Relaxed structures from a DFT study of Be on Pb's site in PbZrO3 (Pbam)

They can include metastable forms and reference structures, such as a clean host or a free molecule. Learned potentials proposed many of the starting structures, and made any amorphous part.

A periodic cell (1 Be, 48 O, 15 Pb and 16 Zr atoms, charge +2), relaxed in HSE06:
80
Lattice="-5.9157 0 8.2202 5.9157 0 8.2202 0 11.8259 0" pbc="T T T"
O 0.499 2.529 1.841
O -0.052 8.83 1.821
Zr -1.414 1.436 2.012
Zr 1.381 4.502 2.084
Zr -1.466 7.402 2.093
O -0.228 11.634 2.322
O -0.417 5.46 2.504
Pb -2.024 4.4 3.772
O -1.417 2.313 4.109
O 1.684 4.156 4.09
O -1.599 7.759 4.095
O 1.389 10.074 4.073
Pb 1.901 7.454 4.185
Pb -1.167 10.364 4.171
Pb 1.371 1.566 4.525
O -2.664 5.611 5.485
O -0.033 0.033 5.722
O 3.042 5.879 5.854
O -2.898 11.822 5.862
O 2.872 0.097 6.024
O 0.127 6.007 6.077
Zr -1.354 7.384 6.118
Zr 1.551 10.365 6.134
Zr -1.561 1.514 6.202
O 3.156 3.086 6.168
Zr 1.421 4.498 6.153
O -3.2 8.63 6.238
Zr -4.315 10.416 6.166
O 0.269 2.788 6.312
O 2.8 8.749 6.345
O -0.146 8.995 6.366
O -2.862 3.023 6.509
O -1.82 7.085 8.139
O -1.128 1.22 8.165
Pb 1.283 1.476 8.199
O 4.381 1.487 8.246
Pb 4.153 4.249 8.163
Pb -1.883 4.377 8.225
O 1.799 4.588 8.21
O -4.231 4.809 8.2
O 4.253 7.087 8.229
Pb 1.788 7.544 8.207
Pb 4.83 10.176 8.214
O -4.662 10.401 8.181
O 1.245 10.68 8.193
Pb -4.137 7.606 8.271
Pb -1.109 10.259 8.329
Be -4.05 1.863 9.868
O -0.045 8.839 9.914
O -2.913 2.972 9.952
O 2.881 8.803 10.012
O -2.996 8.933 10.041
O -3.375 0.456 10.137
O 0.196 2.746 10.115
O 3.327 3.288 10.15
Zr 1.309 4.474 10.206
Zr -1.44 7.379 10.233
Zr -1.425 1.407 10.261
O -0.117 5.828 10.297
Zr -4.407 10.426 10.257
Zr 1.579 10.402 10.285
O -0.195 11.617 10.426
O 2.848 0.158 10.47
O -3.162 6.026 10.465
O 2.831 5.945 10.684
O -1.407 1.664 12.275
O 1.684 3.98 12.26
O -1.618 7.673 12.296
O 1.278 10.046 12.3
Pb 1.219 1.577 12.392
Pb -1.786 4.259 12.535
Pb 1.758 7.446 12.458
Pb -1.102 10.235 12.497
O -0.036 11.753 14.139
O 0.195 5.992 14.155
O 0.077 2.914 14.288
Zr -1.435 1.417 14.439
Zr 1.436 4.346 14.412
Zr -1.339 7.297 14.398
O -0.205 9.001 14.491

A periodic cell (1 Be, 48 O, 15 Pb and 16 Zr atoms), relaxed in DD-RSH-CAM:
80
Lattice="-5.9157 0 8.2202 5.9157 0 8.2202 0 11.8259 0" pbc="T T T"
O 0.185 2.863 1.432
Zr 1.409 4.455 1.981
O -0.171 8.951 1.957
O 0.022 5.903 2.093
Zr -1.42 7.334 2.087
O -0.041 11.736 2.38
Pb 1.832 7.537 3.808
Pb -1.051 10.306 4.047
O -1.229 1.815 4.103
O 1.605 4.186 4.056
O -1.686 7.577 4.109
O 1.338 10.03 4.11
Pb -1.869 4.242 4.26
Pb 1.175 1.508 4.384
O 0.016 11.82 5.84
O -2.986 5.929 5.938
O 2.951 0.02 6.015
O -2.898 11.798 6.042
Zr 4.396 1.427 6.136
Zr 1.437 4.477 6.106
O -0.066 5.81 6.1
Zr -1.544 1.416 6.191
O 0.264 2.749 6.224
O 3.117 2.996 6.17
O -2.671 3.151 6.227
Zr -1.381 7.315 6.159
O -3.194 8.698 6.236
Zr 1.576 10.359 6.159
Zr -4.359 10.465 6.176
O 2.967 5.849 6.256
O 2.826 8.783 6.381
O -0.168 8.957 6.351
O -1.189 1.434 8.217
O 4.7 1.352 8.216
Pb 1.261 1.82 8.217
Be 5.866 2.368 8.216
O 1.621 4.249 8.217
Pb -1.774 4.316 8.217
Pb 3.962 4.598 8.228
O -4.023 4.727 8.217
O -1.746 7.287 8.217
O 4.276 7.353 8.217
Pb -4.099 7.555 8.218
Pb 1.883 7.602 8.22
Pb 4.811 10.043 8.222
Pb -1.077 10.106 8.217
O -4.652 10.347 8.217
O 1.217 10.459 8.217
O 2.827 8.785 10.051
O -0.169 8.957 10.082
Zr -1.545 1.419 10.244
O 0.265 2.75 10.211
O -2.672 3.153 10.206
O 2.965 5.851 10.171
O -3.193 8.7 10.199
Zr 4.398 1.426 10.298
O 3.124 3.003 10.258
Zr 1.433 4.475 10.33
O -0.067 5.811 10.334
Zr -1.382 7.316 10.276
Zr 1.575 10.361 10.276
Zr -4.358 10.467 10.258
O 2.95 0.022 10.417
O -2.897 11.799 10.392
O -2.987 5.93 10.498
O 0.018 11.823 10.596
Pb 1.17 1.502 12.06
Pb -1.871 4.248 12.177
O -1.228 1.819 12.331
O -1.686 7.577 12.325
O 1.338 10.029 12.323
O 1.605 4.189 12.378
Pb -1.052 10.302 12.39
Pb 1.833 7.533 12.627
O -0.037 11.74 14.045
O 0.026 5.907 14.339
Zr -1.421 7.332 14.348
Zr 1.408 4.455 14.453
O -0.173 8.955 14.474
O 0.185 2.864 15.001

A periodic cell (1 Be, 48 O, 15 Pb and 16 Zr atoms, charge -1, net moment 1 μB), relaxed in DD-RSH-CAM:
80
Lattice="-5.9157 0 8.2202 5.9157 0 8.2202 0 11.8259 0" pbc="T T T"
O 0.181 2.908 1.429
Zr 1.425 4.451 1.983
O 0.07 5.942 2.147
Zr -1.427 7.319 2.069
O -0.211 9.036 2.137
O 0.026 0.019 2.406
Pb 1.842 7.491 3.835
O 1.611 4.152 4.043
O -1.27 1.802 4.098
O -1.66 7.655 4.116
O 1.393 10.114 4.146
Pb -1.087 10.163 4.084
Pb -1.891 4.31 4.209
Pb 1.096 1.382 4.298
O 0.046 0.055 5.893
O -2.935 5.928 5.877
O 3.014 5.828 5.988
Zr 1.421 4.434 6.089
O -0.006 5.875 6.096
O -2.909 11.788 6.094
O 2.965 11.817 6.095
Zr -1.564 1.419 6.173
Zr 4.374 1.392 6.158
Zr -4.491 4.451 6.244
Zr -1.375 7.33 6.177
O -3.218 8.689 6.227
O -0.233 9.051 6.243
Zr 1.561 10.338 6.19
Zr -4.396 10.453 6.172
O 0.213 2.796 6.257
O 3.129 3.023 6.266
O -2.698 3.144 6.28
O 2.81 8.748 6.468
O -1.214 1.421 8.224
O 4.718 1.352 8.223
Pb 1.163 1.711 8.224
Be 5.871 2.399 8.223
Pb -1.759 4.241 8.222
O 1.608 4.379 8.223
Pb 3.895 4.509 8.236
O -4.004 4.767 8.223
O -1.736 7.351 8.225
Pb 1.762 7.405 8.221
Pb -4.169 7.594 8.226
O 4.729 7.594 8.225
Pb 4.734 9.94 8.227
Pb -1.127 10.136 8.226
O -4.684 10.235 8.224
O 1.135 10.556 8.223
O 2.811 8.75 9.976
O 0.215 2.796 10.19
O 3.132 3.025 10.176
O -2.697 3.145 10.165
O -3.217 8.691 10.221
O -0.234 9.051 10.201
Zr -1.564 1.42 10.275
Zr 4.374 1.389 10.29
Zr -1.377 7.331 10.273
Zr 1.56 10.337 10.258
Zr -4.395 10.453 10.277
Zr 1.417 4.435 10.358
O 3.017 5.825 10.443
O -0.009 5.875 10.35
O -2.91 11.789 10.354
O 2.965 11.816 10.353
O 0.047 0.058 10.553
O -2.938 5.93 10.572
Pb 1.093 1.383 12.15
Pb -1.893 4.313 12.24
O -1.269 1.803 12.35
O -1.659 7.657 12.332
O 1.392 10.111 12.301
O 1.611 4.155 12.402
Pb -1.087 10.16 12.37
Pb 1.84 7.491 12.62
O 0.026 0.018 14.038
O 0.071 5.943 14.299
O -0.213 9.035 14.31
Zr -1.429 7.317 14.382
O 0.182 2.907 15.017

A periodic cell (1 Be, 48 O, 15 Pb and 16 Zr atoms, charge -2), relaxed in DD-RSH-CAM:
80
Lattice="-5.9157 0 8.2202 5.9157 0 8.2202 0 11.8259 0" pbc="T T T"
O 0.132 2.915 1.449
Zr 1.406 4.435 1.979
O 0.023 5.934 2.033
Zr -1.431 7.366 1.99
O -0.199 9.058 2.217
O 0.037 0.023 2.388
Pb 1.882 7.434 3.881
O 1.524 4.162 4.021
O -1.221 1.767 4.119
Pb -1.912 4.306 4.117
O -1.67 7.648 4.088
Pb -1.097 10.127 4.093
O 1.421 10.15 4.167
Pb 1.113 1.354 4.278
O 0.083 0.067 5.935
O 2.992 5.8 5.882
O -2.965 5.936 5.866
O 3.067 2.981 6.056
Zr 1.402 4.409 6.087
O -0.027 5.852 6.055
Zr -4.383 10.433 6.146
O -2.9 11.776 6.088
O 2.992 11.784 6.112
Zr -1.566 1.42 6.169
Zr 4.366 1.405 6.15
Zr -1.375 7.306 6.174
Zr 4.482 7.36 6.24
O -3.208 8.688 6.207
O -0.223 9.028 6.225
Zr 1.566 10.33 6.202
O 0.184 2.802 6.327
O -2.724 3.118 6.282
O 2.831 8.73 6.498
O -1.223 1.377 8.224
O 4.627 1.411 8.224
Pb 1.135 1.657 8.226
Be 5.74 2.502 8.224
Pb -1.775 4.204 8.224
O 1.66 4.463 8.223
O -4.008 4.742 8.224
Pb 3.927 4.816 8.232
Pb 1.857 7.322 8.221
O -1.647 7.365 8.224
Pb -4.215 7.59 8.226
O 5.087 7.86 8.224
Pb -1.13 10.082 8.228
Pb 4.79 10.069 8.215
O -4.663 10.223 8.223
O 1.123 10.541 8.224
O 2.83 8.729 9.949
O 0.183 2.803 10.12
O -2.724 3.118 10.164
O -3.206 8.69 10.24
O -0.225 9.029 10.22
Zr 1.568 10.329 10.246
Zr -1.568 1.419 10.278
Zr 4.365 1.404 10.298
Zr -1.376 7.305 10.275
Zr -4.385 10.43 10.301
O 2.993 11.782 10.34
O 3.065 2.977 10.388
Zr 1.402 4.409 10.361
O -0.025 5.853 10.389
O -2.9 11.775 10.356
O 0.085 0.07 10.509
O 2.999 5.793 10.556
O -2.967 5.938 10.581
Pb 1.112 1.358 12.168
O -1.221 1.767 12.328
Pb -1.914 4.303 12.334
O 1.416 10.147 12.281
O 1.522 4.164 12.425
O -1.668 7.651 12.362
Pb -1.1 10.123 12.358
Pb 1.884 7.437 12.57
O 0.038 0.024 14.062
O -0.205 9.063 14.236
O 0.023 5.935 14.412
Zr 1.406 4.435 14.469
O 0.133 2.914 14.999

A periodic cell (1 Be, 48 O, 15 Pb and 16 Zr atoms, charge +1, net moment 1 μB), relaxed in DD-RSH-CAM:
80
Lattice="-5.9157 0 8.2202 5.9157 0 8.2202 0 11.8259 0" pbc="T T T"
O 0.23 2.836 1.424
O -0.17 8.883 1.795
Zr 1.415 4.431 1.984
Zr -1.457 1.379 2.062
O -0.011 5.851 2.148
Zr -1.419 7.305 2.086
O -0.038 11.735 2.363
Pb 1.852 7.428 3.937
O -1.258 1.809 4.074
O 1.605 4.077 4.062
O -1.646 7.662 4.097
O 1.34 10.047 4.126
Pb -1.862 4.396 4.233
Pb -1.046 10.286 4.192
Pb 1.146 1.484 4.341
O -2.987 5.931 5.829
O 2.883 5.913 5.832
O 0.008 11.819 5.843
O -0.096 5.835 6.029
O -2.891 11.789 6.02
O 2.921 0.087 6.064
Zr 1.385 4.51 6.089
Zr -1.563 1.445 6.17
Zr -1.418 7.368 6.171
Zr -4.342 10.43 6.162
Zr 1.601 10.358 6.172
O 0.296 2.745 6.261
O -2.662 3.161 6.281
O -3.158 8.718 6.264
O -0.174 9.003 6.327
O 3.241 3.141 6.441
O 2.836 8.768 6.491
O -1.186 1.349 8.217
O 4.782 1.276 8.216
Pb 1.184 1.635 8.217
Be -5.885 2.304 8.217
Pb -1.774 4.332 8.218
Pb 3.873 4.416 8.215
O 1.666 4.628 8.215
O -4.019 4.786 8.216
O 4.081 6.812 8.216
O -1.745 7.237 8.217
Pb 1.799 7.537 8.222
Pb -4.166 7.614 8.219
Pb -1.101 10.209 8.219
Pb 4.865 10.188 8.218
O -4.612 10.412 8.216
O 1.189 10.571 8.216
O 2.838 8.771 9.941
O 3.239 3.14 9.99
O -2.663 3.161 10.148
O -0.175 9.002 10.105
O 0.295 2.745 10.172
O -3.158 8.719 10.17
Zr -1.563 1.45 10.264
Zr 1.387 4.511 10.345
Zr -1.417 7.366 10.263
Zr -4.34 10.431 10.271
Zr 1.602 10.361 10.261
O 2.924 0.086 10.368
O -0.094 5.835 10.401
O -2.89 11.79 10.415
O -2.987 5.932 10.605
O 2.879 5.92 10.595
O 0.009 11.819 10.59
Pb 1.143 1.489 12.094
Pb -1.864 4.404 12.215
Pb -1.044 10.289 12.236
O -1.645 7.662 12.336
O 1.341 10.045 12.306
O -1.257 1.81 12.36
O 1.604 4.079 12.371
Pb 1.853 7.426 12.495
O -0.039 11.734 14.069
O -0.014 5.849 14.284
Zr -1.421 7.308 14.348
Zr -1.459 1.377 14.372
Zr 1.413 4.433 14.45
O -0.168 8.882 14.639
O 0.231 2.835 15.009

A periodic cell (1 Be, 48 O, 15 Pb and 16 Zr atoms, charge +2), relaxed in DD-RSH-CAM:
80
Lattice="-5.9157 0 8.2202 5.9157 0 8.2202 0 11.8259 0" pbc="T T T"
O 0.52 2.524 1.877
O -0.085 8.848 1.865
Zr -1.399 1.426 2.016
Zr 1.376 4.511 2.098
Zr -1.465 7.382 2.105
O -0.203 11.642 2.284
O -0.417 5.465 2.521
Pb -2.041 4.386 3.765
O -1.399 2.306 4.113
O 1.681 4.184 4.103
O -1.635 7.756 4.093
O 1.351 10.095 4.069
Pb 1.912 7.551 4.182
Pb -1.11 10.322 4.174
Pb 1.347 1.627 4.567
O -2.648 5.59 5.452
O -0.007 0.064 5.769
O 3.054 5.86 5.909
O -2.889 11.812 5.921
O 2.898 0.08 6.026
O 3.164 3.061 6.126
O 0.119 6.016 6.096
Zr -1.354 7.381 6.119
Zr 1.554 10.4 6.138
Zr -1.581 1.506 6.178
Zr 1.424 4.543 6.158
O -3.221 8.627 6.209
Zr -4.309 10.43 6.164
O 0.282 2.809 6.301
O 2.768 8.747 6.261
O -0.173 9.006 6.291
O -2.869 3.023 6.47
O -1.811 7.202 8.138
O -1.156 1.364 8.161
Pb 1.186 1.616 8.203
O 4.395 1.615 8.242
Pb 4.139 4.119 8.161
Pb -1.942 4.275 8.233
O 1.78 4.437 8.213
O -4.241 4.741 8.192
O 4.25 7.269 8.222
Pb 1.833 7.659 8.207
Pb 4.838 10.069 8.217
O -4.664 10.312 8.183
O 1.277 10.476 8.192
Pb -4.108 7.642 8.284
Pb -1.065 10.187 8.352
Be -4.044 1.85 9.918
O -2.919 2.957 9.984
O -0.103 8.856 9.982
O -3.362 0.454 10.138
O 0.191 2.766 10.128
O 2.852 8.781 10.081
O -3.055 8.899 10.083
O 3.345 3.275 10.189
Zr 1.313 4.505 10.206
Zr -1.449 7.35 10.238
Zr -1.429 1.388 10.262
O -0.1 5.849 10.273
Zr -4.413 10.447 10.256
Zr 1.604 10.435 10.29
O -0.141 11.659 10.317
O 2.906 0.125 10.429
O -3.155 6.002 10.417
O 2.857 5.919 10.654
O 1.679 3.993 12.244
O -1.345 1.635 12.271
O -1.644 7.641 12.303
O 1.282 10.079 12.303
Pb 1.158 1.649 12.373
Pb 1.804 7.506 12.43
Pb -1.077 10.171 12.51
Pb -1.804 4.234 12.554
O 0.087 2.904 14.242
O 0.169 5.962 14.177
O -0.032 11.739 14.179
Zr -1.432 1.381 14.441
Zr 1.427 4.35 14.4
Zr -1.334 7.266 14.388
O -0.224 8.995 14.426

A periodic cell (48 O, 16 Pb and 16 Zr atoms), relaxed in DD-RSH-CAM:
80
Lattice="-5.9157 0 8.2202 5.9157 0 8.2202 0 11.8259 0" pbc="T T T"
O 0.199 2.833 2.002
O 0.005 5.916 1.983
O -0.236 9.008 2.042
Zr 1.408 4.479 2.077
Zr -1.417 7.33 2.076
O -0.013 11.818 2.38
O -1.316 1.744 4.117
Pb -1.809 4.071 4.115
O 1.74 4.451 4.107
O -1.736 7.385 4.114
Pb 1.804 7.731 4.085
O 1.3 10.078 4.108
Pb -1.087 10.29 4.095
Pb 1.075 1.486 4.196
O 0.004 0.013 5.834
O 2.94 0.003 6.085
O -2.736 3.09 6.134
O 3.166 3.083 6.117
Zr 1.416 4.489 6.145
O -3.189 8.733 6.125
O 2.738 8.733 6.123
O -2.964 11.82 6.117
Zr -1.561 1.412 6.188
Zr 4.371 1.416 6.182
O 0.228 2.812 6.178
O 0.005 5.915 6.242
Zr -1.414 7.324 6.151
O -0.229 9.008 6.193
Zr -4.381 10.404 6.187
Zr 1.537 10.389 6.187
O -2.958 5.915 6.502
O 2.959 5.91 6.516
O -1.219 1.49 8.22
O 4.677 1.454 8.22
Pb -4.783 1.831 8.221
Pb 1.141 1.81 8.222
O 1.638 4.149 8.22
O -4.258 4.166 8.219
Pb -1.886 4.394 8.223
Pb 4.038 4.401 8.232
Pb -4.042 7.391 8.236
Pb 1.877 7.395 8.231
O -1.653 7.668 8.22
O 4.282 7.665 8.22
Pb -1.156 9.996 8.223
Pb 4.759 9.999 8.226
O -4.718 10.336 8.219
O 1.217 10.353 8.22
O -2.958 5.915 9.928
O 2.961 5.908 9.916
O 0.007 5.916 10.195
O -0.229 9.006 10.239
Zr -1.56 1.41 10.253
Zr 4.373 1.411 10.261
O 0.225 2.816 10.257
O -2.737 3.092 10.304
O 3.168 3.086 10.315
Zr 1.412 4.484 10.297
Zr -1.412 7.326 10.293
O -3.195 8.727 10.306
O 2.733 8.727 10.308
Zr -4.383 10.407 10.255
Zr 1.535 10.389 10.257
O -2.963 11.817 10.319
O 2.941 0 10.35
O 0.006 0.015 10.601
Pb 1.072 1.482 12.259
O -1.315 1.745 12.321
Pb -1.809 4.071 12.33
O 1.741 4.449 12.331
O -1.738 7.384 12.325
O 1.301 10.079 12.331
Pb 1.804 7.73 12.368
Pb -1.088 10.291 12.366
O -0.014 11.818 14.05
O 0.202 2.829 14.434
Zr 1.409 4.482 14.364
O 0.004 5.916 14.448
Zr -1.418 7.327 14.367
O -0.236 9.009 14.389

A periodic cell (1 Be, 48 O, 15 Pb and 16 Zr atoms), relaxed in r2SCAN:
80
Lattice="-5.9157 0 8.2202 5.9157 0 8.2202 0 11.8259 0" pbc="T T T"
O 0.24 2.787 1.428
O -0.147 8.93 1.799
Zr 1.437 4.419 1.997
Zr -1.505 1.444 2.092
O -0.043 5.839 2.124
Zr -1.432 7.356 2.066
O -0.014 11.763 2.458
Pb 1.791 7.426 3.989
O -1.212 1.863 4.095
O 1.495 4.05 4.054
O -1.637 7.698 4.105
O 1.371 9.976 4.119
Pb -1.139 10.365 4.141
Pb 1.212 1.469 4.247
Pb -1.772 4.439 4.203
O -2.997 5.913 5.798
O 2.907 5.908 5.823
O 0.01 11.798 5.79
O -2.867 11.784 5.942
O 2.977 0.017 6.01
O -0.101 5.812 6.04
Zr 1.432 4.453 6.114
Zr -1.525 1.482 6.182
Zr -1.43 7.38 6.166
Zr 1.565 10.349 6.158
Zr -4.36 10.428 6.172
O 3.161 3.061 6.308
O -2.688 3.154 6.28
O -3.16 8.702 6.33
O 0.259 2.745 6.364
O -0.156 8.971 6.404
O 2.813 8.751 6.46
O -1.169 1.171 8.218
O 4.765 1.212 8.217
Pb 1.291 1.601 8.216
Be -5.858 2.22 8.218
Pb -1.69 4.459 8.215
Pb 4.091 4.503 8.219
O 1.721 4.637 8.217
O -4.03 4.847 8.217
O 4.118 7.017 8.218
O -1.78 7.057 8.217
Pb -4.217 7.507 8.221
Pb 1.762 7.483 8.219
Pb 4.78 10.23 8.22
Pb -1.164 10.304 8.219
O -4.646 10.567 8.217
O 1.189 10.667 8.216
O 2.817 8.755 9.971
O -0.153 8.968 10.028
O 0.261 2.744 10.071
O 3.161 3.063 10.126
O -3.155 8.707 10.103
O -2.685 3.157 10.151
Zr -1.525 1.483 10.253
Zr 1.431 4.454 10.319
Zr -1.43 7.381 10.27
Zr 1.565 10.349 10.276
Zr -4.359 10.429 10.263
O 2.975 0.018 10.423
O -0.107 5.807 10.392
O -2.87 11.788 10.495
O -3 5.917 10.636
O 2.904 5.91 10.607
O 0.01 11.799 10.644
Pb 1.211 1.471 12.185
Pb -1.772 4.442 12.231
O -1.211 1.865 12.34
O -1.636 7.698 12.329
O 1.37 9.974 12.315
Pb -1.139 10.367 12.296
O 1.494 4.052 12.38
Pb 1.79 7.427 12.456
O -0.012 11.764 13.973
Zr -1.503 1.444 14.342
O -0.041 5.841 14.309
Zr 1.436 4.419 14.438
Zr -1.432 7.356 14.371
O -0.15 8.932 14.633
O 0.242 2.786 15.008
